Relaxed structures: B2NP

In B2NP, every P atom was replaced by As or Sb. Each began in the structure of B2NP, and the atoms and the lattice relaxed within its symmetry.

B2NAs (Amm2), unstable to distortion according to a learned potential, relaxed in PBE+D3(BJ) (VASP):
{"group": "Amm2", "cell": {"a": 2.909, "b": 6.719, "c": 5.197}, "sites": [["As", "2b", 0.5, 0, 0.7542], ["B", "2a", 0, 0, 0.5286], ["B", "2b", 0.5, 0, 0.1324], ["N", "2a", 0, 0, 0.2515]]}

B2NSb (Amm2), unstable to distortion according to a learned potential, relaxed in PBE+D3(BJ) (VASP):
{"group": "Amm2", "cell": {"a": 2.876, "b": 6.505, "c": 5.786}, "sites": [["B", "2a", 0, 0, 0.4976], ["B", "2b", 0.5, 0, 0.1475], ["N", "2a", 0, 0, 0.2524], ["Sb", "2b", 0.5, 0, 0.7691]]}
